Monoclinic SrLaGa8 from first principles

SrLaGa8 was derived from SrEuGa8 (C2/m; itself made from EuGa4 by substitution) by replacing Eu by La.

Method
Structure relaxed by PBEsol in the program VASP. Relaxed separately: the machine-learned potential MACE-MPA-0.

Computing times, on virtual CPUs of a shared Intel Xeon server
Method | k-points | One run
PBEsol (VASP) | 8×8×4 | 1.8 min on 12 CPUs
r2SCAN (VASP) | 8×8×4 | 11 min on 8 CPUs
MACE-MPA-0 | n/a | under 1 s on 1 CPU
One run is the wall time to compute the 10-atom cell from scratch, at fixed geometry with those k-points, plus any analysis of its bands, orbitals and charges, which differs between methods.

The density of states is a broadened average over interpolated bands, and can be 20% or more from the value at the Fermi level itself.

Structure
The crystal is monoclinic (C2/m). Its primitive cell in POSCAR format:
SrLaGa8
1.0
5.6103 -2.2154 -0.0678
5.6103 2.2154 -0.0678
-3.393 0 8.1822
Ga Sr La
8 1 1
Direct
0.6221 0.6221 0.3088
0.7513 0.7513 0.1224
0.2512 0.2512 0.3729
0.3829 0.3829 0.19
0.6171 0.6171 0.81
0.7488 0.7488 0.6271
0.2487 0.2487 0.8776
0.3779 0.3779 0.6912
0 0 0.5
0 0 0

Properties
Method | Formation energy (eV/atom) | Volume per atom (Å³) | Bulk modulus (GPa) | Density of states at E_F (states/eV per atom)
PBEsol | −0.489 | 20.24 | n/a | 0.30
MACE-MPA-0 | −0.475 | 21.28 | 48 | n/a

It has no band gap in PBEsol.

Stability
At 0 K, MACE-MPA-0 finds no imaginary vibration in a supercell of 80 atoms.